Cubic CaZrZnGa from first principles

CaZrZnGa was modelled from CaScZnGa (F-43m) by replacing Sc by Zr.

The geometry is from r2SCAN (our DFT code, 500 eV cutoff) under symmetry constraints. Values from PBEsol (our DFT code) follow a separate relaxation.

Computing times, on virtual CPUs of a shared AMD EPYC server
Method | k-points | One run
r2SCAN (our DFT code) | 10×10×10 | 25 s on 1 CPU
PBEsol (our DFT code) | 10×10×10 | 18 s on 1 CPU
r2SCAN+SOC (VASP) | 10×10×10 | not given
SCAN+rVV10 (VASP) | 10×10×10 | not given
TPSS (VASP) | 10×10×10 | not given
HSE06 (our DFT code) | 8×8×8 | 32 s on 4 CPUs
One run is the wall time to compute the 4-atom cell from scratch, at fixed geometry with those k-points, plus any analysis of its bands, orbitals and charges, which differs between methods.

The plasma energy is the unscreened one, from the bands' slopes on the Fermi surface, which was sampled on a fine grid of its own, and not on the k-mesh. It is not the plasmon's energy, which is shifted by transitions between bands. Among metals that have been measured, Drude fits to optical data mostly come within 10% of such values for simple and noble metals. They are up to about 40% lower for transition metals and their compounds, and lower still for strongly correlated ones. The resistivity is only the part that phonons cause in a perfect, ordered crystal, by the Boltzmann equation with harmonic phonons and no thermal expansion. ABINIT's is scaled to our DFT code's PBEsol plasma energy. In tests, half of 74 compounds measured 1.1 to 2 times r2SCAN's value, or 1.2 to 2.1 times PBEsol's, in part from their defects. A quarter measured more, carbides often several times as much, and a few about a third less than was computed. With a mean free path under about 3 nm a real metal's resistivity begins to saturate. That is left out, and may be why PBEsol puts titanium's and vanadium's about 25% high. Vanadium's is 60% high in r2SCAN, which makes its coupling too strong.

The crystal is cubic (F-43m). Its primitive cell in fractional coordinates:
a, b, c = 4.887, 4.887, 4.887 Å; α, β, γ = 60°, 60°, 60°
Ca 0 0 0
Zr 0.5 0.5 0.5
Zn 0.75 0.75 0.75
Ga 0.25 0.25 0.25

Property | Method and value
Formation energy (eV/atom) | r2SCAN gives −0.236, PBEsol gives −0.228
Volume per atom (Å³) | r2SCAN gives 20.63, PBEsol gives 20.02
Resistivity from phonons at 300 K (mean over directions), in μΩ cm | r2SCAN gives 72.4, PBEsol gives 61.1
Drude plasma energy (mean over directions), in eV | r2SCAN gives 3.95, PBEsol gives 3.86

It has no band gap in r2SCAN, and the states at the Fermi level are mainly Zr d. It has none in HSE06 either.

At 0 K, r2SCAN finds no imaginary vibration in a supercell of 108 atoms.